Relaxed structures: Nb2MoRu9

Hydrostatic pressure was applied to Nb2MoRu9. The atoms and the lattice relaxed at each pressure.

Nb2MoRu9 (P4/mmm), relaxed in PBEsol (SIESTA):
{"group": "P4/mmm", "cell": {"a": 3.844, "c": 11.57}, "sites": [["Mo", "1a", 0, 0, 0], ["Nb", "2g", 0, 0, 0.3341], ["Ru", "1c", 0.5, 0.5, 0], ["Ru", "2e", 0, 0.5, 0.5], ["Ru", "2h", 0.5, 0.5, 0.3314], ["Ru", "4i", 0, 0.5, 0.1621]]}

Nb2MoRu9 (P4/mmm), at 2 GPa, relaxed in r2SCAN (VASP):
{"group": "P4/mmm", "cell": {"a": 3.848, "c": 11.582}, "sites": [["Mo", "1a", 0, 0, 0], ["Nb", "2g", 0, 0, 0.3344], ["Ru", "1c", 0.5, 0.5, 0], ["Ru", "2e", 0, 0.5, 0.5], ["Ru", "2h", 0.5, 0.5, 0.3312], ["Ru", "4i", 0, 0.5, 0.1619]]}

Nb2MoRu9 (P4/mmm), at 2 GPa, relaxed in PBE (VASP):
{"group": "P4/mmm", "cell": {"a": 3.865, "c": 11.633}, "sites": [["Mo", "1a", 0, 0, 0], ["Nb", "2g", 0, 0, 0.3344], ["Ru", "1c", 0.5, 0.5, 0], ["Ru", "2e", 0, 0.5, 0.5], ["Ru", "2h", 0.5, 0.5, 0.3313], ["Ru", "4i", 0, 0.5, 0.1621]]}

Nb2MoRu9 (P4/mmm), at 2 GPa, relaxed in PBEsol (SIESTA):
{"group": "P4/mmm", "cell": {"a": 3.836, "c": 11.546}, "sites": [["Mo", "1a", 0, 0, 0], ["Nb", "2g", 0, 0, 0.3341], ["Ru", "1c", 0.5, 0.5, 0], ["Ru", "2e", 0, 0.5, 0.5], ["Ru", "2h", 0.5, 0.5, 0.3314], ["Ru", "4i", 0, 0.5, 0.1621]]}

Nb2MoRu9 (P4/mmm), at 4 GPa, relaxed in r2SCAN (VASP):
{"group": "P4/mmm", "cell": {"a": 3.84, "c": 11.558}, "sites": [["Mo", "1a", 0, 0, 0], ["Nb", "2g", 0, 0, 0.3344], ["Ru", "1c", 0.5, 0.5, 0], ["Ru", "2e", 0, 0.5, 0.5], ["Ru", "2h", 0.5, 0.5, 0.3312], ["Ru", "4i", 0, 0.5, 0.162]]}

Nb2MoRu9 (P4/mmm), at 4 GPa, relaxed in PBE (VASP):
{"group": "P4/mmm", "cell": {"a": 3.857, "c": 11.606}, "sites": [["Mo", "1a", 0, 0, 0], ["Nb", "2g", 0, 0, 0.3343], ["Ru", "1c", 0.5, 0.5, 0], ["Ru", "2e", 0, 0.5, 0.5], ["Ru", "2h", 0.5, 0.5, 0.3314], ["Ru", "4i", 0, 0.5, 0.1621]]}

Nb2MoRu9 (P4/mmm), at 4 GPa, relaxed in PBEsol (SIESTA):
{"group": "P4/mmm", "cell": {"a": 3.828, "c": 11.517}, "sites": [["Mo", "1a", 0, 0, 0], ["Nb", "2g", 0, 0, 0.334], ["Ru", "1c", 0.5, 0.5, 0], ["Ru", "2e", 0, 0.5, 0.5], ["Ru", "2h", 0.5, 0.5, 0.3314], ["Ru", "4i", 0, 0.5, 0.1622]]}

Nb2MoRu9 (P4/mmm), at 6 GPa, relaxed in r2SCAN (VASP):
{"group": "P4/mmm", "cell": {"a": 3.832, "c": 11.533}, "sites": [["Mo", "1a", 0, 0, 0], ["Nb", "2g", 0, 0, 0.3343], ["Ru", "1c", 0.5, 0.5, 0], ["Ru", "2e", 0, 0.5, 0.5], ["Ru", "2h", 0.5, 0.5, 0.3313], ["Ru", "4i", 0, 0.5, 0.1621]]}

Nb2MoRu9 (P4/mmm), at 6 GPa, relaxed in PBE (VASP):
{"group": "P4/mmm", "cell": {"a": 3.848, "c": 11.58}, "sites": [["Mo", "1a", 0, 0, 0], ["Nb", "2g", 0, 0, 0.3343], ["Ru", "1c", 0.5, 0.5, 0], ["Ru", "2e", 0, 0.5, 0.5], ["Ru", "2h", 0.5, 0.5, 0.3314], ["Ru", "4i", 0, 0.5, 0.1622]]}

Nb2MoRu9 (P4/mmm), at 6 GPa, relaxed in PBEsol (SIESTA):
{"group": "P4/mmm", "cell": {"a": 3.821, "c": 11.488}, "sites": [["Mo", "1a", 0, 0, 0], ["Nb", "2g", 0, 0, 0.334], ["Ru", "1c", 0.5, 0.5, 0], ["Ru", "2e", 0, 0.5, 0.5], ["Ru", "2h", 0.5, 0.5, 0.3314], ["Ru", "4i", 0, 0.5, 0.1622]]}
